Relaxed structures: MgTe

In MgTe, every Mg atom was replaced by Fe or Pt. Each began in the structure of MgTe, and the atoms and the lattice relaxed within its symmetry.

MgTe (P63/mmc), relaxed in vdW-DF3-opt1 (Quantum ESPRESSO):
{"group": "P6_3/mmc", "cell": {"a": 4.189, "c": 6.823}, "sites": [["Mg", "2a", 0, 0, 0], ["Te", "2c", "1/3", "2/3", 0.25]]}

MgTe (P63/mmc), relaxed in WC (SIESTA):
{"group": "P6_3/mmc", "cell": {"a": 4.22, "c": 6.873}, "sites": [["Mg", "2a", 0, 0, 0], ["Te", "2c", "1/3", "2/3", 0.25]]}

PtTe (P63/mmc), relaxed in r2SCAN (VASP):
{"group": "P6_3/mmc", "cell": {"a": 4.24, "c": 5.62}, "sites": [["Pt", "2a", 0, 0, 0], ["Te", "2c", "1/3", "2/3", 0.25]]}

PtTe (P63/mmc), relaxed in vdW-DF3-opt1 (Quantum ESPRESSO):
{"group": "P6_3/mmc", "cell": {"a": 4.262, "c": 5.576}, "sites": [["Pt", "2a", 0, 0, 0], ["Te", "2c", "1/3", "2/3", 0.25]]}

PtTe (P63/mmc), relaxed in WC (SIESTA):
{"group": "P6_3/mmc", "cell": {"a": 4.28, "c": 5.538}, "sites": [["Pt", "2a", 0, 0, 0], ["Te", "2c", "1/3", "2/3", 0.25]]}

PtTe (P63/mmc), held on the lattice of MgTe, relaxed in r2SCAN (VASP):
{"group": "P6_3/mmc", "cell": {"a": 4.205, "c": 6.856}, "sites": [["Pt", "2a", 0, 0, 0], ["Te", "2c", "1/3", "2/3", 0.25]]}

PtTe (P63/mmc), held on the lattice of MgTe, relaxed in PBEsol (VASP):
{"group": "P6_3/mmc", "cell": {"a": 4.18, "c": 6.813}, "sites": [["Pt", "2a", 0, 0, 0], ["Te", "2c", "1/3", "2/3", 0.25]]}

PtTe (P63/mmc), held on the lattice of MgTe, relaxed in WC (SIESTA):
{"group": "P6_3/mmc", "cell": {"a": 4.22, "c": 6.873}, "sites": [["Pt", "2a", 0, 0, 0], ["Te", "2c", "1/3", "2/3", 0.25]]}
